Relaxed structures: Cr

In pure Cr, a fraction x of the Cr atoms was replaced by W. Every composition used one cell of 4 atoms, and the atoms and the lattice relaxed.

CrW (Pm-3m), relaxed in PBEsol (VASP):
{"group": "Pm-3m", "cell": {"a": 2.996}, "sites": [["Cr", "1b", 0.5, 0.5, 0.5], ["W", "1a", 0, 0, 0]]}

CrW (Pm-3m), relaxed in LDA (Quantum ESPRESSO):
{"group": "Pm-3m", "cell": {"a": 2.975}, "sites": [["Cr", "1b", 0.5, 0.5, 0.5], ["W", "1a", 0, 0, 0]]}

CrW (Pm-3m), relaxed in PBE (CP2K):
{"group": "Pm-3m", "cell": {"a": 3.022}, "sites": [["Cr", "1b", 0.5, 0.5, 0.5], ["W", "1a", 0, 0, 0]]}
